Relaxed structures: Sr2RuSnO6

The amount of N in Sr2RuSnO6 was varied, by putting it in place of one O atom (4-fold site) in cells of 20 and 10 atoms. In each cell the atoms and the lattice relaxed.

Sr2RuSnO6 (I4/m), spin-polarized, not the ground state, relaxed in PBE (VASP):
{"group": "I4/m", "cell": {"a": 5.676, "c": 8.195}, "sites": [["O", "4e", 0, 0, 0.2578], ["O", "8h", 0.1912, 0.3039, 0.5], ["Ru", "2b", 0, 0, 0.5], ["Sn", "2a", 0, 0, 0], ["Sr", "4d", 0, 0.5, 0.25]]}

N substituting for O (4-fold site) in Sr2RuSnO6 (I4/m), 8.33% N, spin-polarized, not the ground state, relaxed in PBE (VASP):
20
Lattice="0.0169 5.6569 0 5.6896 0.0169 0 0 0 -8.2322" pbc="T T T"
Sr 2.95 0.026 -6.198
O 5.615 0.057 -6.151
Sr 5.66 2.816 -6.163
O 2.858 2.854 -6.237
O 4.014 1.124 -4.116
O 1.085 1.739 -4.116
Sn 2.857 2.798 -4.116
O 4.533 4 -4.116
N 1.616 4.598 -4.116
Ru 0.135 5.575 -4.116
O 5.615 0.057 -2.081
Sr 5.66 2.816 -2.069
Sr 2.95 0.026 -2.034
O 2.858 2.854 -1.995
O 1.787 1.121 0
O 4.556 1.738 0
Ru 2.847 2.844 0
O 1.132 3.88 0
O 3.962 4.524 0
Sn 0.051 5.649 0

N substituting for O (4-fold site) in Sr2RuSnO6 (I4/m), 16.7% N, spin-polarized, not the ground state, relaxed in PBE (VASP):
10
Lattice="0.0062 5.6603 0 5.6907 0.0061 0 2.8484 2.8332 -4.1206" pbc="T T T"
Sr 5.739 2.839 -2.078
O 5.657 5.7 -2.112
O 2.809 2.867 -2.009
Sr 2.897 5.666 -2.043
O 1.737 1.152 0
N 4.468 1.731 0
Ru 2.938 2.776 0
O 1.135 3.938 0
O 3.936 4.516 0
Sn 0.022 5.641 0
